Relaxed structures from a DFT study of interstitial Mo in CdS (P63mc)

They can include metastable forms and reference structures, such as a clean host or a free molecule. Learned potentials proposed many of the starting structures, and made any amorphous part.

A periodic cell (Cd48MoS48, atomic moments summing to 3.3 μB), relaxed in r2SCAN+rVV10:
97
Lattice="0 0 13.4722 12.4308 7.1769 0 0 14.3539 0" pbc="T T T"
Cd 2.09 5.993 0.008
Cd 0.02 9.566 0
S 8.32 11.976 0.16
Cd 10.521 13.25 0.178
Cd 8.351 9.404 0.312
Cd 6.117 13.282 0.277
S 0.081 2.432 2.501
S 4.147 2.433 2.504
S 2.102 6.002 2.545
S 6.235 5.95 2.48
S 0.033 9.57 2.537
S 4.156 9.59 2.457
S 2.062 13.181 2.487
S 8.363 16.785 2.523
S 10.398 20.306 2.484
S 10.458 13.207 2.724
S 8.334 9.465 2.827
S 6.147 13.238 2.81
Cd 6.134 8.312 3.337
Cd 10.542 8.305 3.344
Cd 8.309 11.984 3.268
Cd 4.165 4.806 3.384
Cd 8.317 4.823 3.375
Cd 2.107 8.393 3.371
Cd 4.052 11.93 3.382
Cd 0.028 11.956 3.36
Cd 2.119 15.549 3.372
Cd 6.251 15.713 3.36
Cd 0.086 4.776 3.454
Cd 10.4 15.614 3.464
S 4.141 4.789 5.916
S 8.306 4.827 5.912
S 6.132 8.309 5.866
S 10.535 8.319 5.859
S 2.117 8.399 5.908
S 0.008 11.949 5.9
S 4.053 11.926 5.899
S 8.275 11.951 5.941
S 2.116 15.548 5.909
S 6.265 15.706 5.877
S 0.027 4.789 5.977
S 10.382 15.574 5.986
Cd 8.33 9.396 6.348
Cd 6.097 13.269 6.413
Cd 0.073 2.406 6.806
Cd 4.158 2.404 6.776
Cd 2.095 6.023 6.755
Cd 6.213 5.954 6.786
Cd 0.057 9.575 6.766
Cd 4.183 9.581 6.825
Cd 2.035 13.176 6.782
Cd 10.387 13.176 6.785
Cd 8.34 16.809 6.809
Cd 10.389 20.326 6.779
Mo 7.811 11.627 8.664
S 8.458 9.262 8.911
S 6.099 13.388 8.97
S 0.082 2.425 9.325
S 4.171 2.429 9.303
S 2.016 5.984 9.287
S 6.201 6.018 9.315
S 4.161 9.575 9.345
S 10.081 12.986 9.305
S 2.081 13.129 9.309
S 12.415 16.667 9.295
S 8.355 16.794 9.326
S 10.424 20.312 9.306
Cd 6.347 8.484 10.032
Cd 4.27 12.018 10.02
Cd 4.11 4.826 10.089
Cd 8.296 4.849 10.1
Cd 2.082 8.36 10.133
Cd 10.471 8.365 10.116
Cd 0.027 11.876 10.102
Cd 12.295 12.035 10.056
Cd 10.342 15.383 10.058
Cd 2.133 15.528 10.108
Cd 6.276 15.618 10.108
Cd 7.67 11.553 11.308
S 0.012 4.826 12.618
S 4.157 4.815 12.624
S 8.315 4.803 12.635
S 6.326 8.426 12.607
S 0.048 11.952 12.634
S 4.246 12.023 12.594
S 10.394 15.537 12.618
S 2.114 15.562 12.64
S 2.117 8.394 12.663
S 10.382 8.409 12.656
S 6.261 15.55 12.654
Cd 0.05 2.434 13.437
Cd 4.184 2.427 13.44
Cd 6.232 6.012 13.406
Cd 4.215 9.609 13.384
Cd 2.124 13.157 13.415
Cd 10.408 20.339 13.419
Cd 8.343 16.763 13.46

A periodic cell (Cd48MoS48, charge +1, atomic moments summing to 4.1 μB), relaxed in r2SCAN+rVV10:
97
Lattice="0 0 13.4722 12.4308 7.1769 0 0 14.3539 0" pbc="T T T"
Mo 0.121 0.07 1.832
S 2.113 5.986 2.528
S 6.244 5.998 2.528
S 0.018 9.524 2.52
S 4.158 9.56 2.525
S 8.256 9.605 2.519
S 6.243 13.189 2.527
S 10.361 13.173 2.526
S 4.221 16.79 2.509
S 8.319 16.757 2.527
S 12.421 9.651 2.561
S 2.142 13.105 2.551
S 10.377 20.341 2.552
Cd 4.184 4.816 3.386
Cd 0.019 4.921 3.408
Cd 2.102 8.368 3.383
Cd 6.218 8.371 3.385
Cd 4.273 11.906 3.404
Cd 8.301 11.989 3.382
Cd 6.264 15.567 3.386
Cd 10.363 15.551 3.386
Cd 8.26 19.119 3.392
Cd 10.253 8.459 3.463
Cd 0.03 11.827 3.465
Cd 2.243 15.643 3.464
S 0.017 4.802 5.921
S 4.163 4.791 5.911
S 8.307 4.795 5.912
S 2.087 8.383 5.908
S 6.234 8.38 5.91
S 4.168 11.967 5.918
S 8.305 11.97 5.908
S 6.231 15.564 5.91
S 10.375 15.562 5.911
S 2.094 1.208 5.951
S 10.369 8.385 5.956
S 0.018 11.964 5.958
Cd 2.099 5.994 6.744
Cd 6.231 5.99 6.742
Cd 4.161 9.568 6.742
Cd 6.241 13.174 6.741
Cd 10.367 13.173 6.745
Cd 8.304 16.754 6.742
Cd 0.016 2.417 6.753
Cd 4.179 2.413 6.769
Cd 10.366 5.984 6.764
Cd 0.017 9.553 6.764
Cd 8.282 9.591 6.764
Cd 2.104 13.159 6.755
S 0.012 2.401 9.288
S 4.153 2.397 9.295
S 2.092 5.989 9.272
S 6.227 5.985 9.271
S 10.374 5.989 9.295
S 0.014 9.569 9.29
S 4.158 9.568 9.27
S 8.294 9.58 9.289
S 2.088 13.164 9.29
S 6.235 13.17 9.269
S 10.367 13.169 9.273
S 8.298 16.752 9.271
Cd 2.082 1.203 10.114
Cd 0.013 4.805 10.074
Cd 4.159 4.793 10.1
Cd 8.293 4.787 10.086
Cd 2.09 8.376 10.099
Cd 6.225 8.373 10.097
Cd 10.365 8.386 10.101
Cd 0.015 11.96 10.1
Cd 4.171 11.96 10.07
Cd 8.299 11.975 10.099
Cd 6.232 15.557 10.099
Cd 10.365 15.557 10.099
S 4.146 4.783 12.636
S 8.263 4.771 12.628
S 0.01 4.861 12.617
S 2.082 8.388 12.636
S 6.23 8.363 12.633
S 4.217 11.932 12.614
S 8.306 11.965 12.636
S 6.214 15.554 12.635
S 10.358 15.569 12.634
S 2.049 1.187 12.667
S 10.368 8.379 12.652
S 0.01 11.969 12.651
Cd 4.138 2.39 13.439
Cd 10.312 5.953 13.41
Cd 12.416 9.684 13.398
Cd 2.166 13.093 13.386
Cd 2.102 6.006 13.464
Cd 6.207 5.981 13.465
Cd 4.164 9.547 13.461
Cd 0.005 9.565 13.452
Cd 8.283 9.577 13.451
Cd 6.253 13.173 13.463
Cd 10.351 13.189 13.463
Cd 8.282 16.738 13.465

A periodic cell (Cd48MoS48, charge +3, atomic moments summing to 2.7 μB), relaxed in r2SCAN+rVV10:
97
Lattice="0 0 13.4722 12.4308 7.1769 0 0 14.3539 0" pbc="T T T"
Cd 12.421 16.849 -0.001
Mo 12.418 7.194 0.866
S 10.556 6.116 2.336
S 12.41 9.353 2.338
S 1.855 13.304 2.336
S 4.163 2.435 2.497
S 2.071 5.957 2.492
S 6.242 6.038 2.493
S 4.083 9.605 2.493
S 8.245 9.607 2.5
S 10.328 13.129 2.488
S 6.174 13.22 2.486
S 12.421 16.733 2.51
S 8.33 16.773 2.487
Cd 8.278 4.798 3.307
Cd 4.139 11.989 3.307
Cd 12.413 11.982 3.306
Cd 2.165 1.293 3.449
Cd 4.178 4.823 3.355
Cd 2.05 8.348 3.362
Cd 6.169 8.43 3.356
Cd 8.223 11.994 3.356
Cd 10.364 15.516 3.361
Cd 6.24 15.613 3.353
Cd 10.232 8.449 3.454
Cd 12.427 19.036 3.457
S 8.32 4.829 5.824
S 12.415 11.93 5.823
S 4.09 12.011 5.823
S 2.049 1.218 5.933
S 4.132 4.782 5.87
S 2.04 8.405 5.877
S 6.226 8.409 5.871
S 10.355 8.382 5.937
S 8.271 11.952 5.871
S 6.183 15.589 5.868
S 10.374 15.58 5.875
S 12.425 19.172 5.94
Cd 2.055 5.999 6.645
Cd 6.204 6.001 6.642
Cd 4.135 9.594 6.644
Cd 6.206 13.184 6.642
Cd 10.342 13.175 6.645
Cd 8.279 16.765 6.644
Cd 4.131 2.416 6.77
Cd 10.348 5.994 6.784
Cd 8.277 9.585 6.773
Cd 12.414 9.59 6.78
Cd 2.066 13.186 6.778
Cd 12.423 16.768 6.772
S 2.076 6.043 9.179
S 6.165 5.997 9.176
S 4.164 9.558 9.178
S 6.252 13.179 9.176
S 10.329 13.22 9.179
S 8.257 16.729 9.178
S 4.086 2.39 9.311
S 10.333 5.982 9.332
S 8.332 9.559 9.313
S 12.417 9.615 9.329
S 2.087 13.176 9.328
S 12.426 16.828 9.313
Cd 8.199 4.756 9.932
Cd 4.215 11.942 9.93
Cd 12.418 12.073 9.935
Cd 4.108 4.817 10.036
Cd 2.083 8.416 10.037
Cd 6.216 8.37 10.037
Cd 8.3 11.983 10.036
Cd 6.196 15.553 10.037
Cd 10.341 15.592 10.039
Cd 2.027 1.205 10.14
Cd 10.387 8.364 10.141
Cd 0.001 12.027 10.14
S 7.986 4.64 12.482
S 4.415 11.818 12.481
S 12.411 12.309 12.484
S 4.004 4.751 12.584
S 6.311 8.316 12.584
S 2.068 8.531 12.585
S 8.398 11.917 12.583
S 6.08 15.494 12.584
S 10.336 15.712 12.586
S 1.836 1.097 12.792
S 10.56 8.258 12.795
S 12.424 19.409 12.797
Cd 9.945 5.741 13.295
Cd 12.393 10.062 13.299
Cd 2.479 12.959 13.297
Cd 6.039 5.958 13.447
Cd 2.094 6.164 13.446
Cd 4.247 9.473 13.447
Cd 6.366 13.135 13.438
Cd 10.296 13.343 13.441
Cd 8.15 16.645 13.441
Cd 4.047 2.376 13.456
Cd 8.346 9.54 13.46

A periodic cell (Cd24MoS24, charge +2, atomic moments summing to 3.4 μB), relaxed in r2SCAN+rVV10:
49
Lattice="8.2872 0 -6.7361 -4.1436 7.1769 -6.7361 4.1436 7.1769 6.7361" pbc="T T T"
Cd 4.226 4.865 -10.117
S 2.075 8.174 -7.692
S 6.4 8.318 -7.714
S 4.214 4.82 -7.592
Cd 4.257 9.276 -7.038
Cd -0.093 9.234 -6.947
Cd 6.101 13.06 -6.761
Cd 8.173 2.389 -6.713
Cd 4.192 2.466 -6.724
Cd 2.095 5.832 -6.693
Cd 6.285 5.959 -6.732
Mo 2.089 10.915 -5.756
S 0.222 9.7 -4.36
S 3.965 9.722 -4.412
S 6.259 13.13 -4.253
S 4.167 2.416 -4.184
S 8.324 2.47 -4.174
S 2.137 5.919 -4.16
S -1.994 6.048 -4.244
S 6.156 6.092 -4.185
S 8.297 9.66 -4.245
Cd 6.255 1.167 -3.499
Cd -1.995 8.443 -3.519
Cd 6.188 8.526 -3.544
Cd 2.039 1.305 -3.409
Cd 0.016 4.8 -3.351
Cd 4.208 4.768 -3.26
Cd 8.164 4.837 -3.296
Cd 2.118 8.275 -3.32
Cd 10.305 8.409 -3.338
Cd 4.192 12.087 -3.33
S 6.163 8.748 -1.009
S 1.897 1.139 -0.886
S -0.082 11.921 -0.851
S 0.051 4.753 -0.821
S 2.115 8.241 -0.817
S 10.293 8.293 -0.809
S 4.085 12.008 -0.841
S 8.021 4.707 -0.68
S 4.324 4.685 -0.645
Cd 6.128 6.507 -0.126
Cd 0.103 9.55 -0.019
Cd 4.017 9.652 0.027
Cd 1.975 13.116 -0.022
Cd 2.112 5.863 0.103
S 6.204 6.067 2.459
S 4.076 9.596 2.536
S 1.979 5.992 2.625
Cd 4.093 4.904 3.397

A periodic cell (Cd48MoS48, charge +2, atomic moments summing to 3.5 μB), relaxed in r2SCAN+rVV10:
97
Lattice="0 0 13.4722 12.4308 7.1769 0 0 14.3539 0" pbc="T T T"
Cd 2.124 5.884 0.008
Cd 4.032 9.649 0.002
Cd 8.357 9.642 0.001
Cd 10.252 20.238 0.015
Mo 6.193 3.707 0.988
S 4.319 2.554 2.386
S 8.074 16.909 2.378
S 0.008 2.48 2.516
S 2.032 6.025 2.524
S 10.365 6.025 2.528
S 6.198 6.088 2.513
S 4.097 9.592 2.524
S 8.305 9.593 2.524
S 6.197 13.157 2.483
S 2.079 13.261 2.491
S 10.318 13.26 2.493
S 12.397 16.834 2.515
Cd 2.094 1.3 3.3
Cd 4.11 11.986 3.321
Cd 8.284 11.988 3.321
Cd 10.311 15.654 3.295
Cd 4.086 4.94 3.448
Cd 8.307 4.936 3.447
Cd 2.013 8.414 3.365
Cd 10.39 8.415 3.366
Cd 6.202 8.506 3.421
Cd 0.028 12.05 3.373
Cd 12.373 12.051 3.374
Cd 6.203 15.471 3.443
S 2.096 1.273 5.826
S 4.102 11.996 5.844
S 8.289 11.997 5.844
S 10.297 15.629 5.82
S 4.148 4.827 5.945
S 8.237 4.824 5.946
S 2.036 8.365 5.89
S 6.196 8.428 5.937
S 10.355 8.368 5.89
S 12.425 12.014 5.896
S 6.198 15.564 5.941
S 12.396 19.191 5.895
Cd 4.08 9.617 6.69
Cd 8.31 9.617 6.691
Cd 12.415 9.604 6.667
Cd 6.195 13.126 6.679
Cd 2.05 13.223 6.661
Cd 10.341 13.226 6.661
Cd 12.409 16.782 6.663
Cd 4.136 2.433 6.77
Cd 2.061 5.998 6.795
Cd 10.325 5.997 6.785
Cd 6.193 6.053 6.804
Cd 8.262 16.788 6.772
S 0.016 9.58 9.203
S 4.081 9.597 9.22
S 8.319 9.601 9.221
S 12.379 9.58 9.204
S 6.194 13.091 9.209
S 2.03 13.173 9.199
S 10.362 13.175 9.198
S 4.125 2.406 9.308
S 2.116 5.946 9.335
S 10.279 5.945 9.327
S 8.271 16.764 9.313
S 6.196 6.031 9.352
Cd 2.004 1.202 9.995
Cd 6.202 8.49 9.965
Cd 12.408 11.966 10.043
Cd 6.197 15.475 9.966
Cd 10.392 15.558 9.997
Cd 12.412 19.141 10.045
Cd 2.051 8.367 10.076
Cd 10.346 8.363 10.077
Cd 4.087 11.979 10.056
Cd 8.304 11.983 10.054
Cd 4.187 4.77 10.195
Cd 8.21 4.776 10.195
S 1.877 1.125 12.543
S 6.193 8.707 12.514
S 6.191 15.407 12.523
S 10.511 15.478 12.543
S 0.057 4.733 12.59
S 2.099 8.276 12.621
S 10.292 8.274 12.622
S 4.041 12.005 12.594
S 8.337 11.999 12.592
S 12.319 19.086 12.592
S 4.348 4.679 12.832
S 8.037 4.682 12.829
Cd 8.392 16.43 13.246
Cd 3.992 16.416 13.268
Cd 6.18 6.479 13.41
Cd 6.192 13.028 13.425
Cd 1.932 13.11 13.442
Cd 10.44 13.107 13.441
Cd 0.089 9.551 13.466
Cd 12.301 9.552 13.468

A periodic cell (Cd24MoS24, charge +2, atomic moments summing to 3.5 μB), relaxed in r2SCAN+rVV10:
49
Lattice="8.2872 0 -6.7361 -4.1436 7.1769 -6.7361 4.1436 7.1769 6.7361" pbc="T T T"
S 4.065 5.087 -7.688
S 1.99 8.41 -7.542
S 6.271 8.387 -7.527
Cd 6.36 12.825 -6.955
Cd 4.101 2.826 -6.841
Cd 8.172 2.262 -6.698
Cd 6.214 6.033 -6.662
Cd 1.931 6.051 -6.683
Cd -0.145 9.464 -6.709
Cd 4.146 9.414 -6.649
S 5.975 13.286 -4.373
S 4.113 2.441 -4.253
S 8.316 2.324 -4.191
S -2.108 6.023 -4.213
S 1.946 5.983 -4.171
S 0.038 9.584 -4.201
S 6.206 5.944 -4.124
S 4.183 9.444 -4.115
S 8.211 9.641 -4.124
Cd 8.201 12.085 -3.496
Cd 8.296 4.7 -3.399
Cd 4.044 4.851 -3.395
Cd 2.02 1.271 -3.319
Cd 6.224 1.305 -3.3
Cd -0.102 4.776 -3.302
Cd -2.013 8.39 -3.317
Cd 2.054 8.351 -3.295
Cd 10.233 8.368 -3.284
Cd 4.14 11.805 -3.297
Cd 6.261 8.3 -3.224
S 0.173 11.834 -0.953
S 8.275 4.598 -0.862
S 3.895 4.663 -0.867
S 1.955 1.084 -0.83
S -0.135 4.665 -0.771
S 2.119 8.279 -0.765
S 4.187 11.795 -0.794
S 10.105 8.239 -0.673
S 6.375 8.216 -0.603
Cd 6.036 5.595 -0.21
Cd 2.164 13.071 0.016
Cd 1.892 5.917 0.075
Cd 4.182 9.416 0.14
Cd 0.078 9.488 0.078
Mo 8.241 7.248 0.967
S 6.405 6.039 2.353
S 2.07 5.988 2.61
S 4.039 9.535 2.659
Cd 4.204 4.813 3.234

A periodic cell (Cd48MoS48, charge +2, atomic moments summing to 3.4 μB), relaxed in r2SCAN+rVV10:
97
Lattice="0 0 13.4722 12.4308 7.1769 0 0 14.3539 0" pbc="T T T"
Cd 12.329 9.481 0.01
Mo 8.262 7.3 0.982
S 6.38 6.157 2.38
S 10.139 6.151 2.381
S 4.145 2.507 2.484
S 2.073 6.081 2.502
S 4.102 9.624 2.516
S 12.429 9.622 2.524
S 8.265 9.692 2.519
S 6.168 13.19 2.513
S 10.37 13.195 2.511
S 2.03 13.255 2.509
S 8.262 16.763 2.471
S 12.384 16.86 2.48
Cd 4.152 4.901 3.297
Cd 6.179 15.586 3.308
Cd 10.348 15.591 3.308
Cd 12.378 19.248 3.296
Cd 2.094 1.294 3.367
Cd 0.024 4.84 3.356
Cd 2.009 8.476 3.363
Cd 6.153 8.54 3.447
Cd 10.375 8.534 3.444
Cd 4.082 12.015 3.356
Cd 8.273 12.11 3.421
Cd 8.258 19.072 3.44
S 4.162 4.868 5.821
S 6.172 15.592 5.833
S 10.353 15.596 5.833
S 12.359 19.223 5.819
S 2.031 1.254 5.889
S 8.259 4.807 5.935
S 2.064 8.432 5.886
S 6.219 8.422 5.941
S 10.308 8.419 5.939
S 4.103 11.961 5.881
S 8.263 12.023 5.935
S 12.419 11.961 5.88
Cd 4.118 2.461 6.65
Cd 2.047 6.023 6.657
Cd 2.043 13.198 6.658
Cd 6.146 13.214 6.681
Cd 10.378 13.218 6.68
Cd 8.262 16.724 6.679
Cd 12.408 16.817 6.651
Cd 6.2 6.03 6.765
Cd 10.321 6.03 6.766
Cd 4.131 9.593 6.787
Cd 8.266 9.646 6.799
Cd 12.395 9.593 6.784
S 4.101 2.402 9.188
S 2.019 5.992 9.195
S 0.001 9.586 9.188
S 2.082 13.167 9.196
S 6.152 13.185 9.211
S 10.389 13.188 9.211
S 8.265 16.687 9.207
S 6.193 5.998 9.305
S 10.334 5.998 9.307
S 4.187 9.535 9.328
S 12.349 9.534 9.326
S 8.271 9.616 9.346
Cd 2.052 1.197 10.038
Cd 4.075 4.785 9.977
Cd 2.05 8.377 10.034
Cd 0.022 11.969 9.984
Cd 8.273 12.073 9.953
Cd 6.16 15.566 10.045
Cd 10.374 15.57 10.043
Cd 8.263 19.068 9.976
Cd 4.12 11.957 10.067
Cd 12.417 11.953 10.07
Cd 6.257 8.363 10.19
Cd 10.283 8.362 10.198
S 3.947 4.718 12.527
S 0.148 11.899 12.532
S 8.265 12.293 12.504
S 8.26 19.017 12.531
S 1.96 1.149 12.586
S 2.131 8.329 12.581
S 4.172 11.874 12.611
S 12.357 11.869 12.613
S 6.113 15.6 12.584
S 10.406 15.6 12.582
S 6.418 8.279 12.826
S 10.11 8.278 12.831
Cd 6.051 5.671 13.259
Cd 10.471 20.026 13.26
Cd 4.006 2.35 13.434
Cd 0.082 9.527 13.427
Cd 8.258 10.076 13.423
Cd 8.26 16.631 13.411
Cd 1.94 5.969 13.451
Cd 4.197 9.483 13.471
Cd 2.159 13.143 13.459
Cd 6.107 13.243 13.463
Cd 10.425 13.241 13.459

A periodic cell (Cd24MoS24, atomic moments summing to 3.3 μB), relaxed in r2SCAN+rVV10:
49
Lattice="8.2872 0 -6.7361 -4.1436 7.1769 -6.7361 4.1436 7.1769 6.7361" pbc="T T T"
Cd 4.135 4.873 -10.085
Cd 6.263 8.609 -9.955
S 7.41 11.481 -7.964
S 4.192 4.726 -7.564
S 2.129 8.454 -7.601
S 6.1 8.222 -7.468
Cd 4.139 2.363 -6.689
Cd 6.275 5.827 -6.722
Cd 2.276 6.092 -6.716
Cd 8.166 9.354 -6.661
Cd 4.167 9.654 -6.714
Mo -0.841 6.242 -6.034
S 0.058 9.596 -4.27
S 6.266 13.272 -4.26
S 4.164 2.444 -4.155
S 8.351 2.519 -4.196
S 2.126 6.096 -4.171
S 6.229 6.056 -4.196
S 4.202 9.654 -4.184
S 8.32 9.66 -4.17
S -2.08 6.192 -3.916
Cd 6.296 1.3 -3.396
Cd 0.029 4.829 -3.4
Cd 4.179 4.85 -3.358
Cd 4.205 12.059 -3.438
Cd 8.292 4.887 -3.329
Cd 6.251 8.435 -3.34
Cd 2.13 8.492 -3.342
Cd 2.145 1.228 -3.214
S 0.059 4.716 -0.861
S 4.432 11.979 -0.929
S 4.076 4.813 -0.824
S 8.104 4.851 -0.806
S 6.2 8.4 -0.809
S 10.414 8.445 -0.804
S 2.085 8.497 -0.806
S 2.173 0.948 -0.694
Cd 1.214 12.236 -0.3
Cd 4.147 2.405 -0.074
Cd 2.017 6.067 -0.066
Cd 0.171 2.328 0.01
Cd 10.182 6.075 -0.031
Cd 6.086 6.044 0.066
Cd 4.182 9.666 0.072
S 2.002 6.129 2.464
S 6.205 6.033 2.605
S 4.236 9.583 2.6
Cd 4.062 4.847 3.132
Cd 2.118 8.475 3.399

A periodic cell (Cd24MoS24, atomic moments summing to 3.3 μB), relaxed in r2SCAN+rVV10:
49
Lattice="8.2872 0 -6.7361 -4.1436 7.1769 -6.7361 4.1436 7.1769 6.7361" pbc="T T T"
Cd 2.16 8.244 -9.769
S 4.018 4.973 -7.936
S 6.275 8.396 -7.614
S 2.118 8.302 -7.288
Cd 6.112 5.948 -6.918
Cd 7.932 2.383 -6.698
Cd 4.236 9.544 -6.669
Cd 2.032 5.845 -6.635
Cd 4.857 2.636 -5.658
S 6.085 13.315 -4.428
S -2.012 6.041 -4.31
S 6.161 5.976 -4.34
S 8.194 2.326 -4.162
S 0.044 9.583 -4.223
S 8.351 9.63 -4.243
S 2.057 5.911 -4.121
S 4.213 9.578 -4.137
Cd 8.212 12.189 -3.771
S 4.123 2.4 -3.358
Cd -0.09 4.678 -3.422
Cd 8.167 4.742 -3.396
Cd 6.295 8.32 -3.401
Cd -2.049 8.425 -3.44
Cd 2.092 8.353 -3.429
Cd 4.152 12.014 -3.442
Cd 4.178 4.944 -3.158
Cd 1.887 1.197 -3.138
Mo 9.013 9.849 -1.589
S 10.69 8.064 -1.449
S -0.074 4.737 -0.904
S 8.166 4.718 -0.862
S 2.215 8.333 -0.86
S 6.679 8.56 -0.899
S 0.012 11.94 -0.867
S 4.122 11.985 -0.915
S 4.274 4.941 -0.657
S 1.944 1.324 -0.633
Cd 4.425 9.536 -0.313
Cd 2.011 5.889 -0.153
Cd 10.26 5.927 -0.247
Cd 4.148 2.462 -0.073
Cd 0.119 9.54 -0.142
Cd 2.07 13.222 -0.113
Cd 6.336 6.253 0.064
S 4.297 9.588 2.248
S 1.979 5.8 2.39
S 6.194 6.065 2.588
Cd 2.249 8.256 2.726
Cd 4.122 4.793 3.315

A periodic cell (Cd48MoS48, atomic moments summing to 3.3 μB), relaxed in r2SCAN+rVV10:
97
Lattice="0 0 13.4722 12.4308 7.1769 0 0 14.3539 0" pbc="T T T"
Cd 2.107 5.988 0.001
Cd 10.328 20.245 0.003
Cd 9.097 9.965 1.207
S 4.122 2.417 2.504
S 2.06 5.965 2.538
S 6.193 6.007 2.495
S 10.338 5.977 2.547
S 0.01 9.522 2.52
S 4.15 9.545 2.525
S 12.342 9.51 2.479
S 6.201 13.133 2.528
S 10.265 13.107 2.477
S 2.059 13.156 2.514
S 8.274 16.723 2.527
Cd 12.387 11.937 3.247
Cd 2.051 1.21 3.285
Cd 8.236 4.77 3.313
Cd 0.001 11.917 3.297
Cd 4.113 11.937 3.341
Cd 6.175 15.548 3.305
Cd 10.356 15.514 3.306
Cd 4.149 4.794 3.364
Cd 2.084 8.355 3.376
Cd 6.097 8.301 3.518
S 8.291 9.577 3.503
Cd 10.492 8.236 3.666
Cd 8.229 12.143 3.651
S 0.004 4.81 5.797
S 0.039 11.926 5.837
S 2.108 15.54 5.83
S 6.193 15.584 5.846
S 4.14 4.797 5.901
S 8.217 4.755 5.855
S 2.069 8.37 5.911
S 4.099 11.944 5.881
S 10.36 15.596 5.851
S 6.141 8.342 6.069
S 10.45 8.295 6.189
S 8.264 12.089 6.17
Cd 8.28 9.579 6.62
Cd 4.134 2.408 6.715
Cd 0.124 2.465 6.692
Cd 2.061 5.976 6.72
Cd 0.002 9.564 6.737
Cd 2.049 13.175 6.725
Cd 6.072 13.241 6.736
Cd 10.456 13.236 6.73
Cd 8.271 16.726 6.717
Cd 10.35 20.144 6.668
Cd 6.204 5.942 6.819
Cd 4.087 9.593 6.809
S 4.162 2.42 9.246
S 0.123 2.457 9.216
S 6.071 13.213 9.245
S 10.451 13.241 9.246
S 10.338 20.156 9.184
S 2.053 5.972 9.251
S 6.222 5.991 9.336
S 0.033 9.575 9.265
S 4.137 9.579 9.328
S 8.322 9.597 9.299
S 2.04 13.18 9.257
S 8.279 16.725 9.251
Cd 10.509 8.258 9.663
Cd 8.269 12.137 9.786
Cd 4.121 4.801 10.098
Cd 2.07 8.343 10.115
Cd 0.006 11.955 10.141
Cd 2.128 15.552 10.13
Cd 6.208 15.575 10.124
Cd 10.377 15.613 10.129
Cd 6.206 8.388 10.157
Cd 4.073 11.961 10.153
Cd 12.422 11.967 10.176
Cd 8.262 19.1 10.153
Mo 8.835 9.811 12.039
S 10.558 8.057 12.218
S 8.159 12.178 12.339
S 4.194 4.854 12.625
S 2.179 8.372 12.642
S 6.175 15.564 12.648
S 2.056 1.25 12.651
S 0.007 4.8 12.692
S 6.527 8.557 12.672
S 0.006 11.905 12.661
S 4.075 11.938 12.67
S 10.388 15.559 12.653
S 8.236 19.1 12.671
Cd 4.132 2.467 13.436
Cd 6.247 6.155 13.4
Cd 4.317 9.522 13.441
Cd 12.256 9.527 13.359
Cd 10.264 13.114 13.364
Cd 2.027 13.205 13.446
Cd 6.128 13.157 13.448
Cd 0.085 9.511 13.457
Cd 8.277 16.701 13.462

A periodic cell (Cd24MoS24, charge +1, atomic moments summing to 4.2 μB), relaxed in r2SCAN+rVV10:
49
Lattice="8.2872 0 -6.7361 -4.1436 7.1769 -6.7361 4.1436 7.1769 6.7361" pbc="T T T"
Cd 4.205 4.829 -10.099
Cd 2.155 8.328 -10.107
Cd 6.188 8.404 -10.101
S 4.146 4.764 -7.564
S 6.285 8.349 -7.563
S 2.129 8.357 -7.58
Cd -2.066 5.995 -6.756
Cd 2.05 5.955 -6.789
Cd 0.023 9.486 -6.786
Cd 4.204 9.589 -6.823
Cd 8.285 2.395 -6.72
Cd 6.284 13.111 -6.746
Cd 6.138 6.002 -6.625
S 4.168 2.195 -4.274
S -0.053 9.605 -4.25
S 4.172 9.635 -4.289
S 8.497 9.643 -4.321
S 8.284 2.465 -4.189
S -2.062 6.041 -4.228
S 2.016 5.964 -4.249
S 6.26 13.131 -4.218
S 6.028 6.085 -4.04
Cd 2.019 8.446 -3.575
Cd 3.968 4.5 -3.518
Cd 6.401 8.651 -3.544
Cd 8.175 4.859 -3.374
Cd 4.138 12.011 -3.435
Cd -0.053 4.836 -3.309
Mo 4.285 7.087 -2.155
S 4.135 4.735 -0.87
S 8.324 4.809 -0.856
S 2.271 8.266 -0.935
S 10.415 8.319 -0.851
S 6.242 8.387 -0.902
S 0.054 11.922 -0.874
S 4.123 11.983 -0.904
S 2.051 1.206 -0.847
S -0.092 4.801 -0.776
Cd 0.115 9.523 -0.131
Cd 8.365 9.536 -0.07
Cd 2.012 5.881 0.044
Cd 6.272 5.937 0.015
Cd 4.21 9.676 0.051
S 2.014 5.979 2.544
S 6.172 5.978 2.509
S 4.184 9.63 2.553
Cd 4.103 4.802 3.343
Cd 2.172 8.349 3.37
Cd 6.184 8.338 3.371

A periodic cell (Cd24MoS24, charge +1, atomic moments summing to 4 μB), relaxed in r2SCAN+rVV10:
49
Lattice="8.2872 0 -6.7361 -4.1436 7.1769 -6.7361 4.1436 7.1769 6.7361" pbc="T T T"
Cd 4.229 4.756 -10.092
Cd 1.994 8.298 -10.046
Cd 6.273 8.356 -10
S 4.162 4.746 -7.574
S 6.186 8.329 -7.497
S 2.054 8.365 -7.529
Cd 2.112 5.965 -6.784
Cd 8.246 9.573 -6.781
Cd 6.204 5.942 -6.696
Cd -0.023 9.524 -6.728
Cd 4.121 9.577 -6.734
Cd 6.251 13.118 -6.718
Cd 8.392 2.286 -6.294
S -2.081 6.041 -4.267
S 4.137 2.367 -4.187
S 2.246 6.048 -4.244
S 6.232 5.988 -4.18
S -0.014 9.551 -4.202
S 4.139 9.616 -4.197
S 8.245 9.571 -4.25
S 6.297 13.135 -4.196
S 8.267 2.367 -3.887
Cd 0.115 5.014 -3.664
Cd 2.081 8.424 -3.393
Cd 6.182 8.383 -3.399
Cd 0.065 11.938 -3.39
Cd 4.186 12.013 -3.412
Cd 4.216 4.732 -3.346
Cd 8.248 4.815 -3.273
Mo -0.821 2.759 -2.232
S 2 8.313 -0.859
S 6.218 8.35 -0.871
S 0.005 11.952 -0.869
S 4.151 12.006 -0.87
S 2.011 1.227 -0.844
S -0.038 4.705 -0.814
S 4.181 4.731 -0.831
S 8.29 4.811 -0.764
S 10.355 8.374 -0.747
Cd 4.102 9.565 -0.304
Cd 2.088 5.899 -0.13
Cd 2.061 13.167 -0.073
Cd 6.198 5.99 0.02
Cd 8.241 9.552 0.026
S 4.192 9.584 2.26
S 2.064 5.742 2.416
S 6.232 6.01 2.546
Cd 1.891 8.088 3.014
Cd 6.179 8.402 3.335
